Relaxed structures: TiO2

In TiO2, every Ti atom was replaced by V, Zr or W. Each began in the structure of TiO2, and the atoms and the lattice relaxed within its symmetry.

TiO2 (Pbcn), relaxed in r2SCAN (VASP):
{"group": "Pbcn", "cell": {"a": 4.549, "b": 5.515, "c": 4.909}, "sites": [["O", "8d", 0.2285, 0.118, 0.0812], ["Ti", "4c", 0, 0.1733, 0.75]]}

VO2 (Pbcn), spin-polarized, unstable to distortion according to a learned potential, relaxed in r2SCAN (VASP):
{"group": "Pbcn", "cell": {"a": 4.463, "b": 5.376, "c": 4.862}, "sites": [["O", "8d", 0.2271, 0.1282, 0.0863], ["V", "4c", 0, 0.1662, 0.75]]}

VO2 (Pbcn), spin-polarized, unstable to distortion according to a learned potential, relaxed in PBEsol (VASP):
{"group": "Pbcn", "cell": {"a": 4.41, "b": 5.397, "c": 4.804}, "sites": [["O", "8d", 0.2322, 0.1275, 0.0855], ["V", "4c", 0, 0.153, 0.75]]}

ZrO2 (Pbcn), relaxed in r2SCAN (VASP):
{"group": "Pbcn", "cell": {"a": 4.999, "b": 5.717, "c": 5.231}, "sites": [["O", "8d", 0.226, 0.1012, 0.072], ["Zr", "4c", 0, 0.1885, 0.75]]}

WO2 (Pbcn), relaxed in r2SCAN (VASP):
{"group": "Pbcn", "cell": {"a": 4.905, "b": 5.697, "c": 4.718}, "sites": [["O", "8d", 0.2493, 0.1456, 0.1004], ["W", "4c", 0, 0.106, 0.75]]}

WO2 (Pbcn), relaxed in PBEsol (VASP):
{"group": "Pbcn", "cell": {"a": 4.884, "b": 5.686, "c": 4.708}, "sites": [["O", "8d", 0.2485, 0.1455, 0.0997], ["W", "4c", 0, 0.108, 0.75]]}

WO2 (Pbcn), held on the lattice of TiO2, relaxed in r2SCAN (VASP):
{"group": "Pbcn", "cell": {"a": 4.55, "b": 5.515, "c": 4.909}, "sites": [["O", "8d", 0.2354, 0.3564, 0.5828], ["W", "4c", 0, 0.0976, 0.75]]}

WO2 (Pbcn), held on the lattice of TiO2, relaxed in PBEsol (VASP):
{"group": "Pbcn", "cell": {"a": 4.541, "b": 5.498, "c": 4.886}, "sites": [["O", "8d", 0.2367, 0.3562, 0.5818], ["W", "4c", 0, 0.1001, 0.75]]}
